Orthorhombic GaAlAsSb from first principles

The starting structure is that of GaAs (P6_3mc), with 1/2 of the As replaced by Sb and 1/2 of the Ga replaced by Al in one ordered arrangement.

How was it computed?
We optimised the atoms and lattice with plane-wave HSE06 in VASP, keeping the symmetry. For comparison we relaxed it with r2SCAN (VASP) and the machine-learned potential PET-OMat-S.

Computing times, on virtual CPUs of a shared Intel Xeon server
Method | k-points | One run
HSE06 (VASP) | 4×3×3 | 5.4 min on 12 CPUs
r2SCAN (VASP) | 6×4×4 | 3.6 min on 1 CPU
PET-OMat-S | n/a | under 1 s on 1 CPU
One run is the wall time to compute the 8-atom cell from scratch, at fixed geometry with those k-points, plus any analysis of its bands, orbitals and charges, which differs between methods. Semilocal runs correct the energies, forces and stresses of HSE06 (VASP) for a coarse k-mesh, and a single run's time leaves them out.

Spin-orbit coupling is left out of the properties listed below, though the crystal holds Sb. The hardness isn't simulated, but is estimated as 0.151 times the shear modulus, by Teter's empirical rule. In tests on known covalent crystals, that was typically within 20% of the measured hardness, and at times 50% off. It leaves out the hardening of real samples by alloying, dopants and other defects. The HSE06 k-mesh is coarse, which can put its gap about 0.05 eV off.

What does the calculation predict?
Property | HSE06 | r2SCAN | PET-OMat-S
Band gap (eV) | 0.88 | 0.52 | n/a
Formation energy (eV/atom) | −0.374 | −0.353 | −0.248
Volume per atom (Å³) | 25.90 | 25.90 | 26.82
Bulk modulus (GPa) | n/a | n/a | 53
Vickers hardness estimate (GPa) | n/a | n/a | 4.8
Harmonic-mean electron mass (m_e) | n/a | 0.087 | n/a

In HSE06 the gap is direct; the valence edge is mainly Sb p and As p; the conduction edge is mainly Ga s and As s. Local-orbital WC in the program GPAW disagrees on the band gap, giving 0.14 eV. PBEsol in the program GPAW disagrees on the band gap, giving 0.19 eV.

What is known of its stability?
At 0 K, PBEsol in the program GPAW finds no imaginary vibration at the zone centre.

Where are the atoms?
Orthorhombic, Pmc21 (No. 26), with a = 4.175 Å, b = 7.223 Å, c = 6.871 Å
Al 2a (0, 0.652, 0.487)
Ga 2b (1/2, 0.180, 0.512)
As 2a (0, 0.662, 0.126)
Sb 2b (1/2, 0.170, 0.127)